Relaxed structures: AlB3N4

In AlB3N4, every N atom was replaced by P or As. Each began in the structure of AlB3N4, and the atoms and the lattice relaxed within its symmetry.

AlB3N4 (Pmm2), unstable to distortion according to a learned potential, relaxed in rev-vdW-DF2 (VASP):
{"group": "Pmm2", "cell": {"a": 2.629, "b": 6.252, "c": 9.384}, "sites": [["Al", "1c", 0.5, 0, 0.7543], ["Al", "1d", 0.5, 0.5, 0.5743], ["B", "1a", 0, 0, 0.0227], ["B", "1a", 0, 0, 0.4824], ["B", "1b", 0, 0.5, 0.3073], ["B", "1b", 0, 0.5, 0.8479], ["B", "1c", 0.5, 0, 0.253], ["B", "1d", 0.5, 0.5, 0.078], ["N", "1a", 0, 0, 0.3292], ["N", "1a", 0, 0, 0.8714], ["N", "1b", 0, 0.5, 0.1531], ["N", "1b", 0, 0.5, 0.6944], ["N", "1c", 0.5, 0, 0.1], ["N", "1c", 0.5, 0, 0.5592], ["N", "1d", 0.5, 0.5, 0.3825], ["N", "1d", 0.5, 0.5, 0.9237]]}

AlB3P4 (Pmm2), unstable to distortion according to a learned potential, relaxed in rev-vdW-DF2 (VASP):
{"group": "Pmm2", "cell": {"a": 3.332, "b": 6.943, "c": 11.963}, "sites": [["Al", "1c", 0.5, 0, 0.7454], ["Al", "1d", 0.5, 0.5, 0.5793], ["B", "1a", 0, 0, 0.0185], ["B", "1a", 0, 0, 0.4777], ["B", "1b", 0, 0.5, 0.3149], ["B", "1b", 0, 0.5, 0.8546], ["B", "1c", 0.5, 0, 0.2481], ["B", "1d", 0.5, 0.5, 0.0847], ["P", "1a", 0, 0, 0.3229], ["P", "1a", 0, 0, 0.8638], ["P", "1b", 0, 0.5, 0.1596], ["P", "1b", 0, 0.5, 0.6985], ["P", "1c", 0.5, 0, 0.0932], ["P", "1c", 0.5, 0, 0.5534], ["P", "1d", 0.5, 0.5, 0.3893], ["P", "1d", 0.5, 0.5, 0.9293]]}

AlB3As4 (Pmm2), unstable to distortion according to a learned potential, relaxed in rev-vdW-DF2 (VASP):
{"group": "Pmm2", "cell": {"a": 3.51, "b": 7.184, "c": 12.548}, "sites": [["Al", "1c", 0.5, 0, 0.745], ["Al", "1d", 0.5, 0.5, 0.5808], ["As", "1a", 0, 0, 0.3226], ["As", "1a", 0, 0, 0.8606], ["As", "1b", 0, 0.5, 0.1609], ["As", "1b", 0, 0.5, 0.697], ["As", "1c", 0.5, 0, 0.0914], ["As", "1c", 0.5, 0, 0.5549], ["As", "1d", 0.5, 0.5, 0.3924], ["As", "1d", 0.5, 0.5, 0.9291], ["B", "1a", 0, 0, 0.0161], ["B", "1a", 0, 0, 0.4785], ["B", "1b", 0, 0.5, 0.3172], ["B", "1b", 0, 0.5, 0.8538], ["B", "1c", 0.5, 0, 0.2474], ["B", "1d", 0.5, 0.5, 0.0856]]}
